Relaxed structures: Mo4S2Se3Te3

One point defect at a time was put into Mo4S2Se3Te3: Te-on-S antisite (site 2 of 2); Se vacancy (site 1 of 3); Mo vacancy (next to 2 S, 1 Se and 3 Te). The perfect cell has 24 atoms. Its lattice was held, and the atoms relaxed.

Mo4S2Se3Te3 (P1), relaxed in r2SCAN+rVV10:
24
Lattice="-1.0948 -3.3555 5.6743 1.0948 -3.3555 -5.6743 13.8546 1.6778 0.2462" pbc="T T T"
Mo 11.295 -1.675 -4.232
Se 2.468 -3.358 -3.417
Te 5.894 -3.358 -2.75
Se 9.358 -1.676 -2.624
Te 12.776 -1.676 -1.955
Mo 10.731 -3.353 -1.34
Mo 10.731 0.002 -1.34
Mo 3.667 -3.358 -1.18
Se 1.844 -5.035 -0.594
Se 1.844 -1.68 -0.594
S 4.95 -5.035 0.003
S 4.95 -1.68 0.003
Te 8.476 -3.353 0.17
Te 8.476 0.002 0.17
S 11.809 -3.353 0.798
S 11.809 0.003 0.798
Mo 10.2 -1.675 1.442
Mo 3.144 -5.036 1.577
Mo 3.144 -1.68 1.577
Se 1.374 -3.358 2.258
Te 4.799 -3.358 2.924
Se 8.263 -1.676 3.05
Te 11.681 -1.676 3.719
Mo 2.572 -3.358 4.495

A neutral Te-on-S antisite (site 2 of 2) in Mo4S2Se3Te3 (P1), 24-atom cell, relaxed in r2SCAN+rVV10:
24
Lattice="-1.0948 -3.3555 5.6743 1.0948 -3.3555 -5.6743 13.8546 1.6778 0.2462" pbc="T T T"
Mo 11.347 -1.678 -4.262
Se 2.381 -3.345 -3.395
Te 5.821 -3.354 -2.72
Se 9.395 -1.678 -2.664
Te 12.816 -1.677 -1.983
Mo 10.774 -3.356 -1.382
Mo 10.773 0.001 -1.382
Mo 3.591 -3.4 -1.171
Se 1.75 -5.034 -0.556
Se 1.833 -1.677 -0.549
S 4.876 -5.033 0.032
Te 8.536 -3.37 0.13
Te 5.236 -1.678 0.112
Te 8.536 0.015 0.131
S 11.854 -3.353 0.76
S 11.855 -0.002 0.76
Mo 10.239 -1.678 1.403
Mo 3.072 -5.033 1.605
Mo 3.049 -1.678 1.66
Se 1.286 -3.366 2.279
Te 4.727 -3.357 2.954
Se 8.297 -1.678 3.008
Te 11.717 -1.679 3.68
Mo 2.496 -3.311 4.503

A neutral Te-on-S antisite (site 2 of 2) in Mo4S2Se3Te3 (P1), 24-atom cell, relaxed in rVV10 (doubtful: it relaxed to a cell whose proportions differ from the given one's by over 8%):
24
Lattice="-1.0998 -3.4076 5.7588 1.0998 -3.4076 -5.7588 13.8654 1.7038 0.2397" pbc="T T T"
Mo 11.366 -1.703 -4.333
Se 2.358 -3.396 -3.451
Te 5.86 -3.407 -2.766
Se 9.382 -1.703 -2.707
Te 12.859 -1.702 -2.019
Mo 10.785 -3.408 -1.406
Mo 10.784 0.001 -1.405
Mo 3.592 -3.456 -1.193
Se 1.72 -5.113 -0.564
Se 1.806 -1.704 -0.558
S 4.897 -5.112 0.023
Te 8.513 -3.425 0.131
Te 5.262 -1.704 0.106
Te 8.512 0.019 0.132
S 11.884 -3.404 0.762
S 11.885 -0.002 0.763
Mo 10.25 -1.703 1.415
Mo 3.076 -5.112 1.624
Mo 3.048 -1.704 1.683
Se 1.258 -3.421 2.308
Te 4.761 -3.41 2.992
Se 8.278 -1.703 3.048
Te 11.754 -1.704 3.726
Mo 2.493 -3.361 4.565

A neutral Se vacancy (site 1 of 3) in Mo4S2Se3Te3 (P1), 24-atom cell, relaxed in r2SCAN+rVV10:
23
Lattice="-1.0948 -3.3555 5.6743 1.0948 -3.3555 -5.6743 13.8546 1.6778 0.2462" pbc="T T T"
Mo 11.299 -1.677 -4.163
Se 2.473 -3.352 -3.496
Te 5.876 -3.379 -2.81
Se 9.363 -1.679 -2.554
Te 12.784 -1.671 -1.885
Mo 10.741 -3.356 -1.272
Mo 10.732 0 -1.271
Mo 3.666 -3.33 -1.229
Se 1.847 -5.034 -0.65
S 4.942 -5.032 -0.101
S 4.941 -1.677 -0.085
Te 8.481 -3.355 0.234
Te 8.477 0 0.238
S 11.814 -3.356 0.867
S 11.809 0 0.867
Mo 3.143 -5.033 1.508
Mo 3.153 -1.678 1.451
Mo 10.205 -1.678 1.511
Se 1.378 -3.36 2.178
Te 4.783 -3.332 2.864
Se 8.269 -1.676 3.119
Te 11.69 -1.685 3.789
Mo 2.572 -3.379 4.444

A neutral Se vacancy (site 1 of 3) in Mo4S2Se3Te3 (P1), 24-atom cell, relaxed in rVV10 (doubtful: it relaxed to a cell whose proportions differ from the given one's by over 8%):
23
Lattice="-1.0998 -3.4076 5.7588 1.0998 -3.4076 -5.7588 13.8654 1.7038 0.2397" pbc="T T T"
Mo 11.317 -1.703 -4.238
Se 2.446 -3.405 -3.547
Te 5.913 -3.429 -2.855
Se 9.351 -1.705 -2.6
Te 12.83 -1.695 -1.925
Mo 10.755 -3.408 -1.297
Mo 10.745 0.001 -1.296
Mo 3.666 -3.381 -1.246
Se 1.815 -5.112 -0.657
S 4.959 -5.111 -0.104
S 4.961 -1.704 -0.089
Te 8.454 -3.407 0.231
Te 8.449 0 0.235
S 11.845 -3.408 0.867
S 11.84 0.001 0.867
Mo 3.14 -5.112 1.53
Mo 3.152 -1.704 1.47
Mo 10.218 -1.704 1.52
Se 1.346 -3.411 2.212
Te 4.814 -3.387 2.904
Se 8.253 -1.702 3.158
Te 11.731 -1.712 3.833
Mo 2.567 -3.434 4.513

A neutral Mo vacancy (next to 2 S, 1 Se and 3 Te) in Mo4S2Se3Te3 (P1), 24-atom cell, relaxed in r2SCAN+rVV10:
23
Lattice="-1.0948 -3.3555 5.6743 1.0948 -3.3555 -5.6743 13.8546 1.6778 0.2462" pbc="T T T"
Se 2.485 -3.345 -3.448
Te 5.919 -3.347 -2.791
Se 9.631 -1.657 -2.836
Te 12.861 -1.67 -1.589
Mo 10.716 -3.259 -1.274
Mo 10.699 -0.037 -1.342
Mo 3.69 -3.344 -1.215
Se 1.875 -5.028 -0.628
Se 1.873 -1.662 -0.627
S 4.975 -5.021 -0.033
Te 8.292 -3.027 0.019
S 4.957 -1.667 -0.026
Te 8.434 -0.113 0.134
S 11.796 -0.181 0.807
S 11.457 -3.568 0.939
Mo 3.167 -5.025 1.543
Mo 3.158 -1.672 1.549
Mo 10.233 -1.725 1.492
Se 1.391 -3.353 2.227
Te 4.833 -3.351 2.888
Se 8.278 -1.653 3.129
Te 11.639 -1.667 3.807
Mo 2.602 -3.346 4.458

A neutral Mo vacancy (next to 2 S, 1 Se and 3 Te) in Mo4S2Se3Te3 (P1), 24-atom cell, relaxed in rVV10 (doubtful: it relaxed to a cell whose proportions differ from the given one's by over 8%):
23
Lattice="-1.0998 -3.4076 5.7588 1.0998 -3.4076 -5.7588 13.8654 1.7038 0.2397" pbc="T T T"
Se 2.458 -3.396 -3.501
Se 9.591 -1.677 -2.865
Te 5.954 -3.4 -2.837
Te 12.903 -1.711 -1.711
Mo 10.721 -0.042 -1.358
Mo 10.745 -3.31 -1.294
Mo 3.687 -3.397 -1.234
Se 1.839 -5.105 -0.634
Se 1.837 -1.691 -0.635
S 4.99 -5.1 -0.04
Te 8.277 -3.096 0.028
S 4.969 -1.694 -0.031
Te 8.417 -0.089 0.15
S 11.824 -0.163 0.819
S 11.502 -3.62 0.944
Mo 10.264 -1.75 1.497
Mo 3.166 -5.103 1.565
Mo 3.152 -1.699 1.571
Se 1.356 -3.406 2.261
Te 4.863 -3.402 2.929
Se 8.279 -1.681 3.17
Te 11.688 -1.702 3.856
Mo 2.593 -3.399 4.524
